Crystal record: TiNbCo5Ni (Pmm2)

TiNbCo5Ni was built from TiNbCo5Al (Pmm2; itself made from TiCo3 by substitution) by replacing Al by Ni.

How was it computed?
Structure relaxed by r2SCAN in our DFT code. Relaxed separately: PBEsol (VASP), the machine-learned potential PET-OMat-S and LDA (our DFT code).

Computing times, on virtual CPUs of a shared AMD EPYC server
Method | k-points | One run
r2SCAN (our DFT code) | 10×11×5 | 4.2 min on 4 CPUs
r2SCAN (VASP) | 10×11×5 | not given
PBEsol (VASP) | 10×11×5 | not given
LDA (our DFT code) | 10×11×5 | 2.3 min on 1 CPU
MS1 (VASP) | 10×11×5 | not given
PET-OMat-S | n/a | under 1 s on 1 CPU
PBEsol+DMFT (w2dynamics) | 10×10×6 | not given
One run is the wall time to compute the 8-atom cell from scratch, at fixed geometry with those k-points, plus any analysis of its bands, orbitals and charges, which differs between methods. DMFT's k-points and times are for primitive cells, which can have fewer atoms, and one run covers its bands and all the iterations of its loop.

r2SCAN tends to overstate a metal's moments. The density of states is a broadened average over interpolated bands, and can be 20% or more from the value at the Fermi level itself. Bulk TiNbCo5Ni was computed with parallel spins. At its relaxed geometry under PBEsol, one antiparallel start ends within 15 meV per magnetic atom, so the true order is left open. That test may not hold for r2SCAN, which finds much larger moments.

Where are the atoms?
The crystal is orthorhombic (Pmm2). Its primitive cell in extended XYZ format, in Å:
8
Lattice="3.6174 0 0 0 3.6265 0 0 0 7.1324" pbc="T T T"
Ni 1.809 0 1.804
Ti 0 0 3.593
Co 0 1.813 1.824
Co 1.809 1.813 0.008
Co 1.809 0 5.317
Co 0 1.813 5.322
Co 1.809 1.813 3.557
Nb 0 0 7.105

What is known of its stability?
At 0 K, PET-OMat-S finds no imaginary vibration in a supercell of 32 atoms.

What does the calculation predict?
Formation energy (eV/atom): PBEsol gives −0.279, PET-OMat-S gives −0.237
Spin moment per atom (μB): PBEsol gives 0.36, LDA gives 0.00
Volume per atom (Å³): PBEsol gives 11.35, PET-OMat-S gives 11.82
Bulk modulus (GPa): PET-OMat-S gives 201
Density of states at E_F (states/eV per atom): PBEsol gives 1.04, LDA gives 1.10

The hybrid HSE06 in our DFT code has no result, as its electronic state failed the program's own checks. Dynamical mean-field theory (PBEsol+DMFT in w2dynamics; U = 7.3 eV and J = 0.88 eV on Co d; U = 3 eV and J = 0.48 eV on Nb d; U = 8.5 eV and J = 0.93 eV on Ni d; U = 3.7 eV and J = 0.57 eV on Ti d) describes the paramagnet at 600 K. Such results depend on U and J. The paramagnet is a Fermi liquid. It has a mass enhancement of 1.6 and no large unscreened d moment.